Trigonal RbPbSbBr6 from first principles

RbPbSbBr6 was modelled from RbPbSbCl6 (P312) by replacing Cl by Br.

The geometry is from HSE06 (our DFT code, 420 eV cutoff) under symmetry constraints. Values from r2SCAN (our DFT code) and the machine-learned potential PET-MAD-S 1.6 follow a separate relaxation.

Computing times, on virtual CPUs of a shared AMD EPYC server
Method | k-points | One run
HSE06 (our DFT code) | 4×4×4 | 80 s on 4 CPUs
r2SCAN (our DFT code) | 4×4×4 | 53 s on 1 CPU
revTPSS (VASP) | 4×4×4 | not given
DD-r2SCANH (VASP) | 2×2×2 | not given
PET-MAD-S 1.6 | n/a | under 1 s on 1 CPU
One run is the wall time to compute the 9-atom cell from scratch, at fixed geometry with those k-points, plus any analysis of its bands, orbitals and charges, which differs between methods. One run of DD-r2SCANH (VASP) leaves out the run for its permittivity.

Spin-orbit coupling is left out of the properties listed below, though the crystal holds Pb and Sb. The formation energy's elemental references include the Br2 molecule.

data_RbPbSbBr6
_symmetry_space_group_name_H-M 'P312'
_symmetry_Int_Tables_number 149
_cell_length_a 7.607
_cell_length_b 7.607
_cell_length_c 7.563
_cell_angle_alpha 90
_cell_angle_beta 90
_cell_angle_gamma 120
loop_
_atom_site_label
_atom_site_fract_x
_atom_site_fract_y
_atom_site_fract_z
Br1 0.3804 0.0226 0.2799
Rb1 0 0 0
Sb1 0.6667 0.3333 0.5
Pb1 0.3333 0.6667 0.5

Rb has 6 Br at 3.52 Å; Sb has 6 Br at 2.82 Å; Pb has 6 Br at 3.04 Å.

Property | HSE06 | r2SCAN | PET-MAD-S 1.6
Band gap (eV) | 3.38 | 3.00 | n/a
Formation energy (eV/atom) | −1.112 | −1.226 | −1.236
Volume per atom (Å³) | 42.11 | 40.92 | 40.95
Bulk modulus (GPa) | n/a | n/a | 11
Harmonic-mean electron mass (m_e) | n/a | 0.666 | n/a
Shear modulus (GPa) | n/a | n/a | 3

In HSE06 the gap is direct. Local-orbital LDA in the program CP2K disagrees on the volume per atom, giving 36.44 Å³. The hybrid DD-r2SCANH in the program VASP disagrees on the band gap, giving 4.48 eV.

At 0 K, HSE06 finds a vibration that is very soft or unstable.